Crystal record: CsSrI2Cl (Pm)

This crystal was modelled from CsSrBr3 (P1) by replacing Br by Cl, then replacing 66.7% of the Cl by I in an ordered pattern.

We optimised the atoms and lattice with plane-wave PBE in GPAW, keeping the symmetry. We then ran the hybrid HSE06@PBE (GPAW) on the result. For comparison we relaxed it with the machine-learned potential PET-OMat-S+D3(BJ).

Computing times, on virtual CPUs of a shared server
Method | k-points | One run
PBE (GPAW) | 5×5×5 | 2.2 min on 2 CPUs
HSE06@PBE (GPAW) | 3×3×3 | 79 s on 2 CPUs
PET-OMat-S+D3(BJ) | n/a | under 1 s on 1 CPU
One run is the wall time to compute the 5-atom cell from scratch, at fixed geometry with those k-points, plus any analysis of its bands, orbitals and charges, which differs between methods.

A machine-learned potential finds that this structure, once disturbed, distorts and gains at least 22 meV per atom. The relaxed crystal lies within 0.1 Å of the higher symmetry Amm2. In a test of crystals so near a higher symmetry, about one in twenty had stopped over 1 meV per atom short of its minimum. The HSE06@PBE k-mesh misses a band edge, which was reached by a step of 0.15 eV along the PBE bands. Spin-orbit coupling is left out of the properties listed below, though the crystal holds I. The formation energy's elemental references include the I2 molecule.

The crystal is monoclinic (Pm). Its primitive cell in extended XYZ format, in Å:
5
Lattice="-0.0011 -0.0029 -5.6246 -0.0342 6.5551 -0.0034 6.5609 -0.0359 -0.0013" pbc="T T T"
I 6.497 3.298 -2.883
I 3.297 6.507 -2.884
Cl 2.968 3.004 -0.07
Sr 3.235 3.246 -2.882
Cs 0.318 0.304 -0.068

Sr has 2 Cl at 2.84 and 4 I at 3.26 to 3.30 Å.

At 0 K, PET-OMat-S+D3(BJ) finds it unstable, with imaginary vibration in a supercell of 40 atoms (down to 30i cm⁻¹).

Band gap (eV): PBE gives 3.89, HSE06@PBE gives 4.78
Formation energy (eV/atom): PBE gives −1.974, PET-OMat-S+D3(BJ) gives −2.142
Volume per atom (Å³): PBE gives 48.38, PET-OMat-S+D3(BJ) gives 45.97
Bulk modulus (GPa): PET-OMat-S+D3(BJ) gives 15
Harmonic-mean electron mass (m_e): PBE gives 0.351

In PBE the gap is indirect; the valence edge is mainly I p; the conduction edge is mainly I s and Cs s.